Relaxed structures: RbYIn2Cl6

In RbYIn2Cl6, one Cl atom in 24 (site 2 of 2) was replaced by S or Br. All runs used one cell of 40 atoms, in which the atoms and the lattice relaxed.

RbYIn2Cl6 (R3), relaxed in r2SCAN:
{"group": "R3", "cell": {"a": 7.925, "c": 18.887}, "sites": [["Cl", "9b", 0.0036, 0.7442, 0.5995], ["Cl", "9b", 0.0831, 0.3571, 0.1032], ["In", "3a", 0, 0, 0.2123], ["In", "3a", 0, 0, 0.7204], ["Rb", "3a", 0, 0, 0.9937], ["Y", "3a", 0, 0, 0.5077]]}

Br substituting for Cl (site 2 of 2) in RbYIn2Cl6 (R3), 1 in 24, relaxed in PBEsol:
40
Lattice="7.7731 -4.4554 6.5201 0.0123 8.908 6.5035 -7.7333 -4.4468 6.4793" pbc="T T T"
Y -3.867 -2.218 3.43
Y 3.843 -2.234 3.438
Y 0.024 4.469 3.435
In 0.005 0.016 4.036
Cl 1.839 -2.219 5.179
Cl -2.855 -0.471 5.15
Cl 1.051 2.727 5.154
Rb -3.722 2.231 6.543
In -3.872 -2.235 7.419
In 3.889 -2.232 7.43
In 0.052 4.512 7.424
Cl -5.301 -4.941 8.572
Cl 2.535 -4.946 8.553
Cl 6.946 -2.066 8.629
Cl -0.825 -2.027 8.566
Cl -5.484 0.32 8.585
Cl 2.247 0.304 8.598
Cl -1.297 1.833 8.64
Cl 3.02 4.583 8.616
Cl -1.634 7.022 8.603
Y 0.026 0.018 9.94
In -0.002 -4.531 10.426
In -3.853 2.241 10.544
In 3.909 2.209 10.53
Cl 1.865 -6.66 11.647
Cl -2.836 -4.918 11.598
Cl -6.704 1.815 11.6
Cl -2.837 4.928 11.643
Cl 4.911 4.924 11.636
Br 1.071 -1.908 11.73
Cl -1.991 0.018 11.658
Cl 5.772 0.029 11.669
Cl 1.08 1.731 11.671
Rb 0.006 -8.874 12.966
Rb -3.828 -2.224 12.959
Rb 0.017 4.444 12.962
In 0.04 0.007 13.977
Cl -1.73 2.535 14.988
Cl -1.333 -2.695 15.076
Cl 3.087 0.149 15.123

Br substituting for Cl (site 2 of 2) in RbYIn2Cl6 (R3), 1 in 24, relaxed in r2SCAN:
40
Lattice="7.9695 -4.5948 6.3615 -0.0085 9.1309 6.3324 -7.9135 -4.5525 6.3263" pbc="T T T"
Y -3.96 -2.267 3.312
Y 3.921 -2.307 3.315
Y 0.026 4.582 3.297
In 0.013 0.004 4.055
Cl 1.921 -2.326 5.099
Cl -2.985 -0.503 5.074
Cl 1.09 2.869 5.062
Rb -3.812 2.289 6.318
In -3.969 -2.289 7.334
In 3.995 -2.309 7.341
In 0.048 4.634 7.321
Cl -5.508 -5.17 8.316
Cl 2.572 -5.166 8.273
Cl -0.764 -2.073 8.277
Cl -5.643 0.401 8.313
Cl 2.267 0.377 8.339
Cl 3.141 4.673 8.343
Cl -1.735 7.299 8.334
Cl 7.233 -2.155 8.35
Cl -1.353 1.801 8.374
Y 0.029 0.004 9.665
In 0.002 -4.665 10.274
In 3.992 2.232 10.386
In -3.953 2.307 10.413
Cl -2.955 -5.057 11.326
Cl -6.917 1.864 11.323
Cl 1.95 -6.889 11.384
Cl -1.998 -0.028 11.407
Cl 5.947 -0.034 11.383
Cl 1.069 1.732 11.435
Cl -2.911 5.11 11.378
Cl 5.022 5.095 11.365
Br 1.112 -1.933 11.468
Rb -3.921 -2.288 12.579
Rb -0.001 4.534 12.569
In 0.025 -0.01 13.739
Cl -1.863 2.653 14.515
Cl -1.39 -2.87 14.623
Cl 3.248 0.13 14.685
Rb 0.003 0.011 18.902
